Computed properties of Rh2PtCuAl4 (R-3m)

Rh2PtCuAl4 was modelled from Rh2PtNiAl4 (R-3m) by replacing Ni by Cu.

Method
r2SCAN: meta-GGA DFT (our DFT code), gave the structure
HSE06: hybrid DFT (our DFT code), relaxed for itself
PBEsol: plane-wave DFT (our DFT code), relaxed for itself
PET-OMat-S: machine-learned potential, relaxed for itself

Computing times, on virtual CPUs of a shared AMD EPYC server
Method | k-points | One run
r2SCAN (our DFT code) | 10×10×10 | 1.7 min on 1 CPU
PBEsol (our DFT code) | 10×10×10 | 61 s on 1 CPU
r2SCAN (our DFT code, second run) | 10×10×10 | 58 s on 1 CPU
OFR2 (VASP) | 10×10×10 | not given
HSE06 (our DFT code) | 8×8×8 | 62 s on 8 CPUs
HISS (our DFT code) | 8×8×8 | 57 s on 8 CPUs
PET-OMat-S | n/a | under 1 s on 1 CPU
PBEsol+DMFT (w2dynamics) | 10×10×10 | not given
One run is the wall time to compute the 8-atom cell from scratch, at fixed geometry with those k-points, plus any analysis of its bands, orbitals and charges, which differs between methods. DMFT's k-points and times are for primitive cells, which can have fewer atoms, and one run covers its bands and all the iterations of its loop.

HSE06 tends to make a metal's bands too wide and its moments too large, so a GGA is often nearer to measurement. The density of states is a broadened average over interpolated bands, and can be 20% or more from the value at the Fermi level itself.

Structure
The crystal is trigonal (R-3m). Its primitive cell in extended XYZ format, in Å:
8
Lattice="0 0 -4.2298 -3.6631 0 -2.1149 1.221 6.9374 2.1149" pbc="T T T"
Al 0 2.548 0
Al -2.442 4.39 -4.23
Al -1.221 0.818 -2.115
Al -1.221 6.12 -2.115
Cu 0 0 0
Rh 0 5.172 0
Rh -2.442 1.765 -4.23
Pt -1.221 3.469 -2.115

Properties
Property | r2SCAN | HSE06 | PBEsol | PET-OMat-S
Formation energy (eV/atom) | −0.887 | −1.007 | −0.832 | −0.819
Volume per atom (Å³) | 13.44 | 13.40 | 13.37 | 13.75
Bulk modulus (GPa) | n/a | 190 | 189 | 170
Density of states at E_F (states/eV per atom) | 0.25 | 0.17 | 0.27 | n/a
Shear modulus (GPa) | n/a | 76 | 69 | 49
Debye temperature from elasticity (K) | n/a | 410 | 391 | 333
Highest phonon at Γ (cm⁻¹) | 328 | 327 | 328 | 310

It has no band gap in r2SCAN. It has none in HSE06 or HISS either. Dynamical mean-field theory (PBEsol+DMFT in w2dynamics; U = 4.5 eV and J = 0.67 eV on Rh d) describes the paramagnet at 600 K. Such results depend on U and J. The paramagnet is a Fermi liquid. It has a mass enhancement of 1.0 and no large unscreened d moment.

Stability
At 0 K, r2SCAN finds no imaginary vibration at the zone centre.